Relaxed structures: BaSr3O4

Biaxial strain was applied to BaSr3O4 in the (001) plane. Positive strain is tensile. The atoms and the rest of the lattice relaxed, so that the only stress is the imposed one.

BaSr3O4 (Pm-3m), relaxed in LDA+SOC (our DFT code):
{"group": "Pm-3m", "cell": {"a": 5.173}, "sites": [["Ba", "1b", 0.5, 0.5, 0.5], ["O", "1a", 0, 0, 0], ["O", "3c", 0, 0.5, 0.5], ["Sr", "3d", 0, 0, 0.5]]}

BaSr3O4 (Pm-3m), relaxed in HISS (our DFT code):
{"group": "Pm-3m", "cell": {"a": 5.247}, "sites": [["Ba", "1b", 0.5, 0.5, 0.5], ["O", "1a", 0, 0, 0], ["O", "3c", 0, 0.5, 0.5], ["Sr", "3d", 0, 0, 0.5]]}

BaSr3O4 (Pm-3m), -2% biaxial strain in the (001) plane, relaxed in HSE06 (our DFT code):
{"group": "P4/mmm", "cell": {"a": 5.158, "c": 5.336}, "sites": [["Ba", "1d", 0.5, 0.5, 0.5], ["O", "1a", 0, 0, 0], ["O", "1c", 0.5, 0.5, 0], ["O", "2e", 0, 0.5, 0.5], ["Sr", "1b", 0, 0, 0.5], ["Sr", "2f", 0, 0.5, 0]]}

BaSr3O4 (Pm-3m), -2% biaxial strain in the (001) plane, relaxed in PBEsol (VASP):
{"group": "P4/mmm", "cell": {"a": 5.132, "c": 5.301}, "sites": [["Ba", "1d", 0.5, 0.5, 0.5], ["O", "1a", 0, 0, 0], ["O", "1c", 0.5, 0.5, 0], ["O", "2e", 0, 0.5, 0.5], ["Sr", "1b", 0, 0, 0.5], ["Sr", "2f", 0, 0.5, 0]]}

BaSr3O4 (Pm-3m), -2% biaxial strain in the (001) plane, relaxed in r2SCAN (our DFT code):
{"group": "P4/mmm", "cell": {"a": 5.166, "c": 5.338}, "sites": [["Ba", "1d", 0.5, 0.5, 0.5], ["O", "1a", 0, 0, 0], ["O", "1c", 0.5, 0.5, 0], ["O", "2e", 0, 0.5, 0.5], ["Sr", "1b", 0, 0, 0.5], ["Sr", "2f", 0, 0.5, 0]]}

BaSr3O4 (Pm-3m), -2% biaxial strain in the (001) plane, relaxed in LDA+SOC (our DFT code):
{"group": "P4/mmm", "cell": {"a": 5.069, "c": 5.234}, "sites": [["Ba", "1d", 0.5, 0.5, 0.5], ["O", "1a", 0, 0, 0], ["O", "1c", 0.5, 0.5, 0], ["O", "2e", 0, 0.5, 0.5], ["Sr", "1b", 0, 0, 0.5], ["Sr", "2f", 0, 0.5, 0]]}

BaSr3O4 (Pm-3m), -2% biaxial strain in the (001) plane, relaxed in HISS (our DFT code):
{"group": "P4/mmm", "cell": {"a": 5.142, "c": 5.316}, "sites": [["Ba", "1d", 0.5, 0.5, 0.5], ["O", "1a", 0, 0, 0], ["O", "1c", 0.5, 0.5, 0], ["O", "2e", 0, 0.5, 0.5], ["Sr", "1b", 0, 0, 0.5], ["Sr", "2f", 0, 0.5, 0]]}

BaSr3O4 (Pm-3m), -2% biaxial strain in the (001) plane, relaxed in optB88-vdW (SIESTA):
{"group": "P4/mmm", "cell": {"a": 5.185, "c": 5.351}, "sites": [["Ba", "1d", 0.5, 0.5, 0.5], ["O", "1a", 0, 0, 0], ["O", "1c", 0.5, 0.5, 0], ["O", "2e", 0, 0.5, 0.5], ["Sr", "1b", 0, 0, 0.5], ["Sr", "2f", 0, 0.5, 0]]}

BaSr3O4 (Pm-3m), -1% biaxial strain in the (001) plane, relaxed in HSE06 (our DFT code):
{"group": "P4/mmm", "cell": {"a": 5.211, "c": 5.298}, "sites": [["Ba", "1d", 0.5, 0.5, 0.5], ["O", "1a", 0, 0, 0], ["O", "1c", 0.5, 0.5, 0], ["O", "2e", 0, 0.5, 0.5], ["Sr", "1b", 0, 0, 0.5], ["Sr", "2f", 0, 0.5, 0]]}

BaSr3O4 (Pm-3m), -1% biaxial strain in the (001) plane, relaxed in PBEsol (VASP):
{"group": "P4/mmm", "cell": {"a": 5.185, "c": 5.268}, "sites": [["Ba", "1d", 0.5, 0.5, 0.5], ["O", "1a", 0, 0, 0], ["O", "1c", 0.5, 0.5, 0], ["O", "2e", 0, 0.5, 0.5], ["Sr", "1b", 0, 0, 0.5], ["Sr", "2f", 0, 0.5, 0]]}

BaSr3O4 (Pm-3m), -1% biaxial strain in the (001) plane, relaxed in r2SCAN (our DFT code):
{"group": "P4/mmm", "cell": {"a": 5.219, "c": 5.304}, "sites": [["Ba", "1d", 0.5, 0.5, 0.5], ["O", "1a", 0, 0, 0], ["O", "1c", 0.5, 0.5, 0], ["O", "2e", 0, 0.5, 0.5], ["Sr", "1b", 0, 0, 0.5], ["Sr", "2f", 0, 0.5, 0]]}

BaSr3O4 (Pm-3m), -1% biaxial strain in the (001) plane, relaxed in LDA+SOC (our DFT code):
{"group": "P4/mmm", "cell": {"a": 5.121, "c": 5.202}, "sites": [["Ba", "1d", 0.5, 0.5, 0.5], ["O", "1a", 0, 0, 0], ["O", "1c", 0.5, 0.5, 0], ["O", "2e", 0, 0.5, 0.5], ["Sr", "1b", 0, 0, 0.5], ["Sr", "2f", 0, 0.5, 0]]}

BaSr3O4 (Pm-3m), -1% biaxial strain in the (001) plane, relaxed in HISS (our DFT code):
{"group": "P4/mmm", "cell": {"a": 5.195, "c": 5.281}, "sites": [["Ba", "1d", 0.5, 0.5, 0.5], ["O", "1a", 0, 0, 0], ["O", "1c", 0.5, 0.5, 0], ["O", "2e", 0, 0.5, 0.5], ["Sr", "1b", 0, 0, 0.5], ["Sr", "2f", 0, 0.5, 0]]}

BaSr3O4 (Pm-3m), -1% biaxial strain in the (001) plane, relaxed in optB88-vdW (SIESTA):
{"group": "P4/mmm", "cell": {"a": 5.238, "c": 5.319}, "sites": [["Ba", "1d", 0.5, 0.5, 0.5], ["O", "1a", 0, 0, 0], ["O", "1c", 0.5, 0.5, 0], ["O", "2e", 0, 0.5, 0.5], ["Sr", "1b", 0, 0, 0.5], ["Sr", "2f", 0, 0.5, 0]]}

BaSr3O4 (Pm-3m), +1% biaxial strain in the (001) plane, relaxed in HSE06 (our DFT code):
{"group": "P4/mmm", "cell": {"a": 5.316, "c": 5.23}, "sites": [["Ba", "1d", 0.5, 0.5, 0.5], ["O", "1a", 0, 0, 0], ["O", "1c", 0.5, 0.5, 0], ["O", "2e", 0, 0.5, 0.5], ["Sr", "1b", 0, 0, 0.5], ["Sr", "2f", 0, 0.5, 0]]}

BaSr3O4 (Pm-3m), +1% biaxial strain in the (001) plane, relaxed in PBEsol (VASP):
{"group": "P4/mmm", "cell": {"a": 5.29, "c": 5.207}, "sites": [["Ba", "1d", 0.5, 0.5, 0.5], ["O", "1a", 0, 0, 0], ["O", "1c", 0.5, 0.5, 0], ["O", "2e", 0, 0.5, 0.5], ["Sr", "1b", 0, 0, 0.5], ["Sr", "2f", 0, 0.5, 0]]}

BaSr3O4 (Pm-3m), +1% biaxial strain in the (001) plane, relaxed in r2SCAN (our DFT code):
{"group": "P4/mmm", "cell": {"a": 5.325, "c": 5.241}, "sites": [["Ba", "1d", 0.5, 0.5, 0.5], ["O", "1a", 0, 0, 0], ["O", "1c", 0.5, 0.5, 0], ["O", "2e", 0, 0.5, 0.5], ["Sr", "1b", 0, 0, 0.5], ["Sr", "2f", 0, 0.5, 0]]}

BaSr3O4 (Pm-3m), +1% biaxial strain in the (001) plane, relaxed in LDA+SOC (our DFT code):
{"group": "P4/mmm", "cell": {"a": 5.224, "c": 5.144}, "sites": [["Ba", "1d", 0.5, 0.5, 0.5], ["O", "1a", 0, 0, 0], ["O", "1c", 0.5, 0.5, 0], ["O", "2e", 0, 0.5, 0.5], ["Sr", "1b", 0, 0, 0.5], ["Sr", "2f", 0, 0.5, 0]]}

BaSr3O4 (Pm-3m), +1% biaxial strain in the (001) plane, relaxed in HISS (our DFT code):
{"group": "P4/mmm", "cell": {"a": 5.3, "c": 5.215}, "sites": [["Ba", "1d", 0.5, 0.5, 0.5], ["O", "1a", 0, 0, 0], ["O", "1c", 0.5, 0.5, 0], ["O", "2e", 0, 0.5, 0.5], ["Sr", "1b", 0, 0, 0.5], ["Sr", "2f", 0, 0.5, 0]]}

BaSr3O4 (Pm-3m), +1% biaxial strain in the (001) plane, relaxed in optB88-vdW (SIESTA):
{"group": "P4/mmm", "cell": {"a": 5.343, "c": 5.264}, "sites": [["Ba", "1d", 0.5, 0.5, 0.5], ["O", "1a", 0, 0, 0], ["O", "1c", 0.5, 0.5, 0], ["O", "2e", 0, 0.5, 0.5], ["Sr", "1b", 0, 0, 0.5], ["Sr", "2f", 0, 0.5, 0]]}

BaSr3O4 (Pm-3m), +2% biaxial strain in the (001) plane, relaxed in HSE06 (our DFT code):
{"group": "P4/mmm", "cell": {"a": 5.369, "c": 5.199}, "sites": [["Ba", "1d", 0.5, 0.5, 0.5], ["O", "1a", 0, 0, 0], ["O", "1c", 0.5, 0.5, 0], ["O", "2e", 0, 0.5, 0.5], ["Sr", "1b", 0, 0, 0.5], ["Sr", "2f", 0, 0.5, 0]]}

BaSr3O4 (Pm-3m), +2% biaxial strain in the (001) plane, relaxed in PBEsol (VASP):
{"group": "P4/mmm", "cell": {"a": 5.342, "c": 5.179}, "sites": [["Ba", "1d", 0.5, 0.5, 0.5], ["O", "1a", 0, 0, 0], ["O", "1c", 0.5, 0.5, 0], ["O", "2e", 0, 0.5, 0.5], ["Sr", "1b", 0, 0, 0.5], ["Sr", "2f", 0, 0.5, 0]]}

BaSr3O4 (Pm-3m), +2% biaxial strain in the (001) plane, relaxed in r2SCAN (our DFT code):
{"group": "P4/mmm", "cell": {"a": 5.377, "c": 5.212}, "sites": [["Ba", "1d", 0.5, 0.5, 0.5], ["O", "1a", 0, 0, 0], ["O", "1c", 0.5, 0.5, 0], ["O", "2e", 0, 0.5, 0.5], ["Sr", "1b", 0, 0, 0.5], ["Sr", "2f", 0, 0.5, 0]]}

BaSr3O4 (Pm-3m), +2% biaxial strain in the (001) plane, relaxed in LDA+SOC (our DFT code):
{"group": "P4/mmm", "cell": {"a": 5.276, "c": 5.117}, "sites": [["Ba", "1d", 0.5, 0.5, 0.5], ["O", "1a", 0, 0, 0], ["O", "1c", 0.5, 0.5, 0], ["O", "2e", 0, 0.5, 0.5], ["Sr", "1b", 0, 0, 0.5], ["Sr", "2f", 0, 0.5, 0]]}

BaSr3O4 (Pm-3m), +2% biaxial strain in the (001) plane, relaxed in HISS (our DFT code):
{"group": "P4/mmm", "cell": {"a": 5.352, "c": 5.185}, "sites": [["Ba", "1d", 0.5, 0.5, 0.5], ["O", "1a", 0, 0, 0], ["O", "1c", 0.5, 0.5, 0], ["O", "2e", 0, 0.5, 0.5], ["Sr", "1b", 0, 0, 0.5], ["Sr", "2f", 0, 0.5, 0]]}

BaSr3O4 (Pm-3m), +2% biaxial strain in the (001) plane, relaxed in optB88-vdW (SIESTA):
{"group": "P4/mmm", "cell": {"a": 5.396, "c": 5.239}, "sites": [["Ba", "1d", 0.5, 0.5, 0.5], ["O", "1a", 0, 0, 0], ["O", "1c", 0.5, 0.5, 0], ["O", "2e", 0, 0.5, 0.5], ["Sr", "1b", 0, 0, 0.5], ["Sr", "2f", 0, 0.5, 0]]}

BaSr3O4 (Pm-3m), +2% biaxial strain in the (001) plane, other dimensions held, relaxed in HSE06 (our DFT code):
{"group": "P4/mmm", "cell": {"a": 5.369, "c": 5.264}, "sites": [["Ba", "1d", 0.5, 0.5, 0.5], ["O", "1a", 0, 0, 0], ["O", "1c", 0.5, 0.5, 0], ["O", "2e", 0, 0.5, 0.5], ["Sr", "1b", 0, 0, 0.5], ["Sr", "2f", 0, 0.5, 0]]}

BaSr3O4 (Pm-3m), +2% biaxial strain in the (001) plane, other dimensions held, relaxed in PBEsol (VASP):
{"group": "P4/mmm", "cell": {"a": 5.342, "c": 5.237}, "sites": [["Ba", "1d", 0.5, 0.5, 0.5], ["O", "1a", 0, 0, 0], ["O", "1c", 0.5, 0.5, 0], ["O", "2e", 0, 0.5, 0.5], ["Sr", "1b", 0, 0, 0.5], ["Sr", "2f", 0, 0.5, 0]]}

BaSr3O4 (Pm-3m), +2% biaxial strain in the (001) plane, other dimensions held, relaxed in r2SCAN (our DFT code):
{"group": "P4/mmm", "cell": {"a": 5.377, "c": 5.272}, "sites": [["Ba", "1d", 0.5, 0.5, 0.5], ["O", "1a", 0, 0, 0], ["O", "1c", 0.5, 0.5, 0], ["O", "2e", 0, 0.5, 0.5], ["Sr", "1b", 0, 0, 0.5], ["Sr", "2f", 0, 0.5, 0]]}

BaSr3O4 (Pm-3m), +2% biaxial strain in the (001) plane, other dimensions held, relaxed in LDA+SOC (our DFT code):
{"group": "P4/mmm", "cell": {"a": 5.276, "c": 5.173}, "sites": [["Ba", "1d", 0.5, 0.5, 0.5], ["O", "1a", 0, 0, 0], ["O", "1c", 0.5, 0.5, 0], ["O", "2e", 0, 0.5, 0.5], ["Sr", "1b", 0, 0, 0.5], ["Sr", "2f", 0, 0.5, 0]]}

BaSr3O4 (Pm-3m), +2% biaxial strain in the (001) plane, other dimensions held, relaxed in HISS (our DFT code):
{"group": "P4/mmm", "cell": {"a": 5.352, "c": 5.247}, "sites": [["Ba", "1d", 0.5, 0.5, 0.5], ["O", "1a", 0, 0, 0], ["O", "1c", 0.5, 0.5, 0], ["O", "2e", 0, 0.5, 0.5], ["Sr", "1b", 0, 0, 0.5], ["Sr", "2f", 0, 0.5, 0]]}

BaSr3O4 (Pm-3m), +2% biaxial strain in the (001) plane, other dimensions held, relaxed in optB88-vdW (SIESTA):
{"group": "P4/mmm", "cell": {"a": 5.396, "c": 5.29}, "sites": [["Ba", "1d", 0.5, 0.5, 0.5], ["O", "1a", 0, 0, 0], ["O", "1c", 0.5, 0.5, 0], ["O", "2e", 0, 0.5, 0.5], ["Sr", "1b", 0, 0, 0.5], ["Sr", "2f", 0, 0.5, 0]]}
